Crystal record: Y2Rh6Al3B (P-6m2)

This crystal was modelled from YIr3B2 (C2/m) by replacing 75% of the B by Al in an ordered pattern, then replacing Ir by Rh.

How was it computed?
We optimised the atoms and lattice with plane-wave r2SCAN in our DFT code, keeping the symmetry. For comparison we relaxed it with the hybrid HSE06 (our DFT code), PBEsol (our DFT code) and the machine-learned potential MACE-MPA-0.

Computing times, on virtual CPUs of a shared AMD EPYC server
Method | k-points | One run
r2SCAN (our DFT code) | 7×7×5 | 79 s on 1 CPU
r2SCAN (VASP) | 7×7×5 | not given
PBEsol (our DFT code) | 7×7×5 | 38 s on 1 CPU
mTASK (VASP) | 7×7×5 | not given
r2SCAN (our DFT code, second run) | 7×7×5 | 64 s on 1 CPU
HSE06 (our DFT code) | 7×7×5 | 71 s on 8 CPUs
MACE-MPA-0 | n/a | under 1 s on 1 CPU
PBEsol+DMFT (w2dynamics) | 8×8×6 | not given
One run is the wall time to compute the 12-atom cell from scratch, at fixed geometry with those k-points, plus any analysis of its bands, orbitals and charges, which differs between methods. DMFT's k-points and times are for primitive cells, which can have fewer atoms, and one run covers its bands and all the iterations of its loop.

A machine-learned potential finds that this structure, once disturbed, distorts and gains at least 8 meV per atom. HSE06 tends to make a metal's bands too wide and its moments too large, so a GGA is often nearer to measurement. The density of states is a broadened average over interpolated bands, and can be 20% or more from the value at the Fermi level itself.

Where are the atoms?
The crystal is hexagonal (P-6m2). Its primitive cell in POSCAR format:
Y2Rh6Al3B
1.0
2.7911 -4.8343 0.0093
2.7911 4.8343 0.0093
-0.0234 0 7.0615
Al B Y Rh
3 1 2 6
Direct
0.6667 0.3333 0
0.6667 0.3333 0.5
0.3333 0.6667 0.5
0.3333 0.6667 0
0 0 0
0 0 0.5
0.4937 0.5063 0.2299
0.4937 0.5063 0.7701
0.0126 0.5063 0.2299
0.0126 0.5063 0.7701
0.4937 0.9874 0.2299
0.4937 0.9874 0.7701

What is known of its stability?
At 0 K, MACE-MPA-0 finds it unstable against strain.

What does the calculation predict?
Method | Formation energy (eV/atom) | Volume per atom (Å³) | Density of states within 0.4 eV of E_F (states/eV per atom)
r2SCAN | −0.866 | 15.88 | 0.40
HSE06 | −1.015 | 15.74 | 0.30
PBEsol | −0.787 | 15.66 | 0.43
MACE-MPA-0 | −0.810 | 16.33 | n/a

It has no band gap in r2SCAN. It has none in HSE06 either. Dynamical mean-field theory (PBEsol+DMFT in w2dynamics; U = 4.5 eV and J = 0.67 eV on Rh d) describes the paramagnet at 600 K. Such results depend on U and J. The paramagnet is a Fermi liquid. It has a mass enhancement of 1.1 and no large unscreened d moment.